Computed properties of Ag2B (P42/mnm)

The starting structure is that of Pd2B (Pnnm), with Pd replaced by Ag.

Method
VASP relaxed the cell in PBE, with PBE PAW potentials (B, Ag), a 520 eV cutoff, Gaussian smearing of 0.1 eV. A copy was also relaxed with the machine-learned potential PET-MAD-S 1.6.

Computing times, on virtual CPUs of a shared server
Method | k-points | One run
PBE (VASP) | 7×7×10 | 68 s on 1 CPU
SCAN (VASP) | 7×7×10 | 4.7 min on 1 CPU
PET-MAD-S 1.6 | n/a | under 1 s on 1 CPU
One run is the wall time to compute the 6-atom cell from scratch, at fixed geometry with those k-points, plus any analysis of its bands, orbitals and charges, which differs between methods.

A machine-learned potential finds that this structure, once disturbed, distorts and gains at least 58 meV per atom. The density of states is a broadened average over interpolated bands, and can be 20% or more from the value at the Fermi level itself.

Structure
The crystal is tetragonal (P42/mnm). Its primitive cell in POSCAR format:
Ag2B
1.0
5.0853 0 0
0 5.0853 0
0 0 3.6599
B Ag
2 4
Direct
0.5 0.5 0.5
0 0 0
0.8076 0.1924 0.5
0.1924 0.8076 0.5
0.6924 0.6924 0
0.3076 0.3076 0

Properties
Formation energy (eV/atom): PBE gives 0.781, PET-MAD-S 1.6 gives 0.787
Volume per atom (Å³): PBE gives 15.77, PET-MAD-S 1.6 gives 15.36
Bulk modulus (GPa): PET-MAD-S 1.6 gives 74
Density of states at E_F (states/eV per atom): PBE gives 0.37

It has no band gap in PBE.

Stability
At 0 K, PET-MAD-S 1.6 finds it unstable, with imaginary vibration in a supercell of 48 atoms (down to 46i cm⁻¹). In PBE it is unstable against its elements.